Crystal record: Ca2ScAsO6 (Fm-3m)

This crystal was modelled from Sr2ScBiO6 (Fm-3m) by replacing Sr by Ca, then replacing Bi by As.

How was it computed?
Structure relaxed by HSE06 in the program VASP. Also run on that structure: G0W0@r2SCAN (VASP). Relaxed separately: r2SCAN (VASP) and the machine-learned potential SevenNet-0.

Computing times, on virtual CPUs of a shared Intel Xeon server
Method | k-points | One run
HSE06 (VASP) | 3×3×3 | 7.4 min on 6 CPUs
r2SCAN (VASP) | 5×5×5 | 94 s on 1 CPU
LAK (VASP) | 5×5×5 | 3.5 min on 1 CPU
MS-PBEl (VASP) | 5×5×5 | 90 s on 1 CPU
DD-RSH-CAM (VASP) | 3×3×3 | 5.9 min on 4 CPUs
G0W0@r2SCAN (VASP) | 4×4×4 | 37 min on 16 CPUs
QSGW (VASP) | 2×2×2 | 26 min on 8 CPUs
G0W0+BSE (VASP) | 5×5×5 | 10 min on 16 CPUs
SevenNet-0 | n/a | under 1 s on 1 CPU
One run is the wall time to compute the 10-atom cell from scratch, at fixed geometry with those k-points, plus any analysis of its bands, orbitals and charges, which differs between methods. One run of DD-RSH-CAM (VASP) leaves out the run for its permittivity. Semilocal runs correct the energies, forces and stresses of HSE06 (VASP) for a coarse k-mesh, and a single run's time leaves them out. The time of a method with +BSE in its name includes its semilocal bands and screening, but not the run whose gap it borrows.

A machine-learned potential finds that this structure, once disturbed, distorts and gains at least 66 meV per atom. The G0W0@r2SCAN gap is rough, as its basis and k-mesh aren't fully converged. The HSE06 k-mesh is coarse, which can put its gap about 0.05 eV off.

Where are the atoms?
{"space_group": "Fm-3m (No. 225)", "abc_angstrom": [7.694, 7.694, 7.694], "angles": [90, 90, 90], "sites": [["O", "24e", 0, 0, 0.2352], ["Sc", "4b", 0, 0, 0.5], ["Ca", "8c", 0.25, 0.25, 0.25], ["As", "4a", 0, 0, 0]]}

Sc has 6 O at 2.04 Å; As has 6 O at 1.81 Å.

What does the calculation predict?
Property | Method and value
Band gap (eV) | HSE06 gives 5.68, G0W0@r2SCAN gives 6.52, r2SCAN gives 4.31
Formation energy (eV/atom) | HSE06 gives −2.710, r2SCAN gives −2.864, SevenNet-0 gives −2.602
Volume per atom (Å³) | HSE06 gives 11.39, r2SCAN gives 11.44, SevenNet-0 gives 11.80
Bulk modulus (GPa) | SevenNet-0 gives 177
Harmonic-mean electron mass (m_e) | r2SCAN gives 0.540

In HSE06 the gap is indirect; the valence edge is mainly O p. QSGW tends to overestimate gaps. The self-consistent QSGW in the program VASP gives a band gap of 7.68 eV. Excitons were added by the Bethe-Salpeter equation (G0W0+BSE, in VASP), on r2SCAN bands moved rigidly to the gap of G0W0@r2SCAN. The equation's k-mesh and limited bands can put its refractive index 5% off, or 10% near the absorption edge. Too narrow a borrowed gap puts the excitons too low by as much, and an index too high. In G0W0+BSE, the mean refractive index at 589 nm is 1.93.

What is known of its stability?
At 0 K, SevenNet-0 finds it unstable, with imaginary vibration at the zone centre (down to 188i cm⁻¹).